NaLiNb2Te4 (P-3m1)

NaLiNb2Te4 was modelled from NaLiNb2Se4 (P-3m1) by replacing Se by Te.

Method
We optimised the atoms and lattice with plane-wave PBEsol in VASP, keeping the symmetry. We then ran the hybrid HSE06 (VASP) on the result. For comparison we relaxed it with the machine-learned potential PET-OMat-S and r2SCAN (GPAW).

Computing times, on virtual CPUs of a shared AMD EPYC server
Method | k-points | One run
PBEsol (VASP) | 8×8×2 | not given
r2SCAN (GPAW) | 8×8×2 | 2.1 min on 2 CPUs
mBEEF (VASP) | 8×8×2 | not given
DD-r2SCANH (VASP) | 5×5×1 | not given
HSE06 (VASP) | 5×5×1 | not given
PET-OMat-S | n/a | 1.1 s on 1 CPU
One run is the wall time to compute the 8-atom cell from scratch, at fixed geometry with those k-points, plus any analysis of its bands, orbitals and charges, which differs between methods. One run of DD-r2SCANH (VASP) leaves out the run for its permittivity.

Spin-orbit coupling is left out of the properties listed below, though the crystal holds Te.

Structure
The crystal is trigonal (P-3m1). Its primitive cell in POSCAR format:
NaLiNb2Te4
1.0
3.7359 0 0
-1.868 3.2354 0
0 0 15.4543
Li Na Te Nb
1 1 4 2
Direct
0 0 0.5
0 0 0
0.3333 0.6667 0.1492
0.6667 0.3333 0.8508
0.3333 0.6667 0.3778
0.6667 0.3333 0.6222
0 0 0.2633
0 0 0.7367

Li has 6 Te at 2.87 Å; Nb has 6 Te at 2.79 Å.

Stability
At 0 K, PBEsol finds no imaginary vibration at the zone centre.

Properties
Property | PBEsol | HSE06 | PET-OMat-S | r2SCAN
Band gap (eV) | 0.44 | 0.84 | n/a | 0.59
Formation energy (eV/atom) | −0.672 | n/a | −0.670 | −0.778
Volume per atom (Å³) | 23.35 | n/a | 24.58 | 24.13
Bulk modulus (GPa) | 53 | n/a | 51 | 53
Harmonic-mean electron mass (m_e) | 0.463 | n/a | n/a | 0.531
Harmonic-mean hole mass (m_e) | 0.91 | n/a | n/a | 0.81
Shear modulus (GPa) | 33 | n/a | 28 | 34
Debye temperature from elasticity (K) | 262 | n/a | 244 | 266
Highest TO phonon at Γ (cm⁻¹) | 319 | n/a | 263 | 312

In PBEsol the gap is indirect; the valence edge is mainly Nb d.